Relaxed structures: Mg2SiO4

In Mg2SiO4, one Si atom in 4 was replaced by Al, Ga or In. All runs used one cell of 28 atoms, in which the atoms and the lattice relaxed.

Al substituting for Si in Mg2SiO4 (Fddd), 1 in 4, spin-polarized, relaxed in r2SCAN:
{"group": "C222", "cell": {"a": 9.375, "b": 10.789, "c": 5.838}, "sites": [["Al", "2b", 0, 0.5, 0], ["Mg", "4e", 0.1925, 0, 0], ["Mg", "4f", 0.1935, 0.5, 0.5], ["Mg", "8l", 0.0601, 0.2503, 0.7498], ["O", "8l", 0.1106, 0.079, 0.6573], ["O", "8l", 0.1226, 0.4217, 0.8284], ["O", "8l", 0.1366, 0.3274, 0.4029], ["O", "8l", 0.1378, 0.1721, 0.0882], ["Si", "2d", 0, 0, 0.5], ["Si", "4k", 0.25, 0.25, 0.246]]}

Al substituting for Si in Mg2SiO4 (Fddd), 1 in 4, spin-polarized, relaxed in PBEsol:
{"group": "C222", "cell": {"a": 9.393, "b": 10.813, "c": 5.837}, "sites": [["Al", "2b", 0, 0.5, 0], ["Mg", "4e", 0.1939, 0, 0], ["Mg", "4f", 0.1925, 0.5, 0.5], ["Mg", "8l", 0.0605, 0.2508, 0.7497], ["O", "8l", 0.1113, 0.0792, 0.6576], ["O", "8l", 0.1235, 0.4217, 0.8278], ["O", "8l", 0.1358, 0.3273, 0.4032], ["O", "8l", 0.1371, 0.172, 0.0875], ["Si", "2d", 0, 0, 0.5], ["Si", "4k", 0.25, 0.25, 0.2457]]}

Ga substituting for Si in Mg2SiO4 (Fddd), 1 in 4, spin-polarized, relaxed in r2SCAN:
{"group": "C222", "cell": {"a": 9.444, "b": 10.779, "c": 5.859}, "sites": [["Ga", "2b", 0, 0.5, 0], ["Mg", "4e", 0.1925, 0, 0], ["Mg", "4f", 0.196, 0.5, 0.5], ["Mg", "8l", 0.0596, 0.25, 0.7505], ["O", "8l", 0.1093, 0.0794, 0.6564], ["O", "8l", 0.1303, 0.4192, 0.8248], ["O", "8l", 0.137, 0.1726, 0.0891], ["O", "8l", 0.1373, 0.3283, 0.4004], ["Si", "2d", 0, 0, 0.5], ["Si", "4k", 0.25, 0.25, 0.2447]]}

Ga substituting for Si in Mg2SiO4 (Fddd), 1 in 4, spin-polarized, relaxed in PBEsol:
{"group": "C222", "cell": {"a": 9.453, "b": 10.804, "c": 5.863}, "sites": [["Ga", "2b", 0, 0.5, 0], ["Mg", "4e", 0.1931, 0, 0], ["Mg", "4f", 0.195, 0.5, 0.5], ["Mg", "8l", 0.0598, 0.2505, 0.7497], ["O", "8l", 0.1101, 0.0797, 0.6567], ["O", "8l", 0.1308, 0.4195, 0.8237], ["O", "8l", 0.1363, 0.328, 0.4007], ["O", "8l", 0.1364, 0.1724, 0.0882], ["Si", "2d", 0, 0, 0.5], ["Si", "4k", 0.25, 0.25, 0.2445]]}

In substituting for Si in Mg2SiO4 (Fddd), 1 in 4, spin-polarized, relaxed in r2SCAN:
{"group": "C222", "cell": {"a": 9.583, "b": 10.757, "c": 5.973}, "sites": [["In", "2b", 0, 0.5, 0], ["Mg", "4e", 0.1898, 0, 0], ["Mg", "4f", 0.2018, 0.5, 0.5], ["Mg", "8l", 0.0592, 0.2479, 0.7529], ["O", "8l", 0.1064, 0.0803, 0.653], ["O", "8l", 0.1358, 0.1732, 0.0847], ["O", "8l", 0.1392, 0.3317, 0.3838], ["O", "8l", 0.1447, 0.4137, 0.8125], ["Si", "2d", 0, 0, 0.5], ["Si", "4k", 0.25, 0.25, 0.2355]]}

In substituting for Si in Mg2SiO4 (Fddd), 1 in 4, spin-polarized, relaxed in PBEsol:
{"group": "C222", "cell": {"a": 9.598, "b": 10.789, "c": 5.962}, "sites": [["In", "2b", 0, 0.5, 0], ["Mg", "4e", 0.1897, 0, 0], ["Mg", "4f", 0.2016, 0.5, 0.5], ["Mg", "8l", 0.0596, 0.2484, 0.7519], ["O", "8l", 0.1072, 0.0803, 0.654], ["O", "8l", 0.1352, 0.1729, 0.0852], ["O", "8l", 0.1381, 0.3313, 0.386], ["O", "8l", 0.1452, 0.4136, 0.8128], ["Si", "2d", 0, 0, 0.5], ["Si", "4k", 0.25, 0.25, 0.2364]]}
